Relaxed structures: SiGeN2F2

In SiGeN2F2, every Ge atom was replaced by Ti or Pb. Each began in the structure of SiGeN2F2, and the atoms and the lattice relaxed within its symmetry.

SiGeN2F2 (Cmmm), unstable to distortion according to a learned potential, relaxed in PBE+D3(BJ) (VASP):
{"group": "Cmmm", "cell": {"a": 5.856, "b": 7.399, "c": 2.834}, "sites": [["F", "4i", 0, 0.3048, 0], ["Ge", "2c", 0, 0.5, 0.5], ["N", "4h", 0.193, 0, 0.5], ["Si", "2a", 0, 0, 0]]}

SiTiN2F2 (Cmmm), held on the lattice of SiGeN2F2, spin-polarized, relaxed in PBE+D3(BJ) (VASP):
{"group": "Cmmm", "cell": {"a": 5.856, "b": 7.399, "c": 2.834}, "sites": [["F", "4i", 0, 0.3014, 0], ["N", "4h", 0.1855, 0, 0.5], ["Si", "2a", 0, 0, 0], ["Ti", "2c", 0, 0.5, 0.5]]}
